CoIrCl6 (C2)

The starting structure is that of RuCl3 (C2/m), with Ru replaced by equal parts of Co and Ir in one ordered arrangement.

Method
The geometry is from rev-vdW-DF2 (VASP, 450 eV cutoff) under symmetry constraints. Single-point runs followed with the hybrid HSE06 (VASP).

Computing times, on virtual CPUs of a shared server
Method | k-points | One run
rev-vdW-DF2 (VASP) | 5×5×5 | 2.2 min on 2 CPUs
HSE06 (VASP) | 3×3×3 | 4.4 min on 6 CPUs
One run is the wall time to compute the 8-atom cell from scratch, at fixed geometry with those k-points, plus any analysis of its bands, orbitals and charges, which differs between methods.

The HSE06 k-mesh misses a band edge, which was reached by a step of 0.17 eV along the rev-vdW-DF2 bands. The properties listed below are for a state with no moment on Co. Spin-orbit coupling is left out of the properties listed below, though the crystal holds Ir.

Properties
Band gap (eV): rev-vdW-DF2 gives 0.76, HSE06 gives 2.27
Formation energy (eV/atom): rev-vdW-DF2 gives −0.729
Volume per atom (Å³): rev-vdW-DF2 gives 20.99
Harmonic-mean electron mass (m_e): rev-vdW-DF2 gives 2.328
Harmonic-mean hole mass (m_e): rev-vdW-DF2 gives 1.94

In rev-vdW-DF2 the gap is indirect; the valence edge is mainly Ir d and Cl p; the conduction edge is mainly Co d and Cl p.

Structure
The crystal is monoclinic, C2 (No. 5), with a = 5.885 Å, b = 10.200 Å, c = 5.895 Å, β = 108.4°. Its sites are Cl 4c (0.256, 0.1720, 0.228), 4c (0.238, 0.8219, 0.229), 4c (0.222, 0.5061, 0.230); Co 2a (0, 0.6666, 0); Ir 2a (0, 0.3335, 0). Co has 6 Cl at 2.26 Å; Ir has 6 Cl at 2.35 Å.